Relaxed structures: VHf2SSe5

In VHf2SSe5, every V atom was replaced by Sn, Ta or W. Each began in the structure of VHf2SSe5, and the atoms and the lattice relaxed within its symmetry.

VHf2SSe5 (Cm), spin-polarized, relaxed in r2SCAN+D3(BJ) (VASP):
{"group": "Cm", "cell": {"a": 13.735, "b": 3.62, "c": 8.691, "beta": 106.72}, "sites": [["Hf", "2a", 0.1628, 0.5, 0.3291], ["Hf", "2a", 0.3364, 0, 0.6798], ["S", "2a", 0.3152, 0.5, 0.8641], ["Se", "2a", 0.0327, 0.5, 0.815], ["Se", "2a", 0.1353, 0, 0.5353], ["Se", "2a", 0.1912, 0, 0.1272], ["Se", "2a", 0.3625, 0.5, 0.4681], ["Se", "2a", 0.4661, 0, 0.1825], ["V", "2a", 0.4977, 0.5, 0.9991]]}

SnHf2SSe5 (Cm), relaxed in r2SCAN+D3(BJ) (VASP):
{"group": "Cm", "cell": {"a": 14.118, "b": 3.741, "c": 8.925, "beta": 105.18}, "sites": [["Hf", "2a", 0.1745, 0.5, 0.3338], ["Hf", "2a", 0.3229, 0, 0.6749], ["S", "2a", 0.3081, 0.5, 0.8545], ["Se", "2a", 0.0221, 0.5, 0.7973], ["Se", "2a", 0.1359, 0, 0.5245], ["Se", "2a", 0.1993, 0, 0.1378], ["Se", "2a", 0.3608, 0.5, 0.4792], ["Se", "2a", 0.4749, 0, 0.1983], ["Sn", "2a", 0.0015, 0, 0.9998]]}

SnHf2SSe5 (Cm), relaxed in rev-vdW-DF2 (VASP):
{"group": "Cm", "cell": {"a": 14.065, "b": 3.748, "c": 8.896, "beta": 104.59}, "sites": [["Hf", "2a", 0.1764, 0.5, 0.334], ["Hf", "2a", 0.3206, 0, 0.6757], ["S", "2a", 0.3047, 0.5, 0.8549], ["Se", "2a", 0.0215, 0.5, 0.792], ["Se", "2a", 0.1333, 0, 0.5245], ["Se", "2a", 0.2028, 0, 0.1366], ["Se", "2a", 0.3628, 0.5, 0.4789], ["Se", "2a", 0.4749, 0, 0.203], ["Sn", "2a", 0.0028, 0, 0.0004]]}

TaHf2SSe5 (Cm), relaxed in r2SCAN+D3(BJ) (VASP):
{"group": "Cm", "cell": {"a": 13.878, "b": 3.625, "c": 8.801, "beta": 107.42}, "sites": [["Hf", "2a", 0.1639, 0.5, 0.3331], ["Hf", "2a", 0.3346, 0, 0.6732], ["S", "2a", 0.3144, 0.5, 0.8623], ["Se", "2a", 0.0331, 0.5, 0.8081], ["Se", "2a", 0.1359, 0, 0.5345], ["Se", "2a", 0.1925, 0, 0.1305], ["Se", "2a", 0.3623, 0.5, 0.4699], ["Se", "2a", 0.4652, 0, 0.1901], ["Ta", "2a", 0.498, 0.5, 0.9983]]}

TaHf2SSe5 (Cm), relaxed in rev-vdW-DF2 (VASP):
{"group": "Cm", "cell": {"a": 13.819, "b": 3.613, "c": 8.755, "beta": 107.32}, "sites": [["Hf", "2a", 0.1639, 0.5, 0.3326], ["Hf", "2a", 0.3345, 0, 0.6739], ["S", "2a", 0.3126, 0.5, 0.8644], ["Se", "2a", 0.0349, 0.5, 0.8061], ["Se", "2a", 0.1339, 0, 0.5365], ["Se", "2a", 0.1947, 0, 0.128], ["Se", "2a", 0.3642, 0.5, 0.4679], ["Se", "2a", 0.4633, 0, 0.1922], ["Ta", "2a", 0.498, 0.5, 0.9984]]}

WHf2SSe5 (Cm), unstable to distortion according to a learned potential, relaxed in rev-vdW-DF2 (VASP):
{"group": "Cm", "cell": {"a": 13.765, "b": 3.56, "c": 8.675, "beta": 108.11}, "sites": [["Hf", "2a", 0.1603, 0.5, 0.3277], ["Hf", "2a", 0.3384, 0, 0.6806], ["S", "2a", 0.3121, 0.5, 0.8683], ["Se", "2a", 0.0382, 0.5, 0.8085], ["Se", "2a", 0.134, 0, 0.5374], ["Se", "2a", 0.1948, 0, 0.1244], ["Se", "2a", 0.3638, 0.5, 0.4669], ["Se", "2a", 0.4603, 0, 0.1885], ["W", "2a", 0.498, 0.5, 0.9978]]}

WHf2SSe5 (Cm), held on the lattice of VHf2SSe5, relaxed in r2SCAN+D3(BJ) (VASP):
{"group": "Cm", "cell": {"a": 13.734, "b": 3.62, "c": 8.69, "beta": 106.71}, "sites": [["Hf", "2a", 0.1608, 0.5, 0.3289], ["Hf", "2a", 0.3382, 0, 0.6794], ["S", "2a", 0.3147, 0.5, 0.8676], ["Se", "2a", 0.0359, 0.5, 0.81], ["Se", "2a", 0.1362, 0, 0.536], ["Se", "2a", 0.1918, 0, 0.1252], ["Se", "2a", 0.3618, 0.5, 0.4686], ["Se", "2a", 0.4628, 0, 0.1871], ["W", "2a", 0.4977, 0.5, 0.9974]]}

WHf2SSe5 (Cm), held on the lattice of VHf2SSe5, relaxed in rev-vdW-DF2 (VASP):
{"group": "Cm", "cell": {"a": 13.685, "b": 3.598, "c": 8.652, "beta": 106.91}, "sites": [["Hf", "2a", 0.1604, 0.5, 0.3279], ["Hf", "2a", 0.3386, 0, 0.6807], ["S", "2a", 0.3124, 0.5, 0.8692], ["Se", "2a", 0.0383, 0.5, 0.8081], ["Se", "2a", 0.1343, 0, 0.538], ["Se", "2a", 0.1942, 0, 0.1232], ["Se", "2a", 0.3637, 0.5, 0.4665], ["Se", "2a", 0.4604, 0, 0.189], ["W", "2a", 0.4976, 0.5, 0.9974]]}
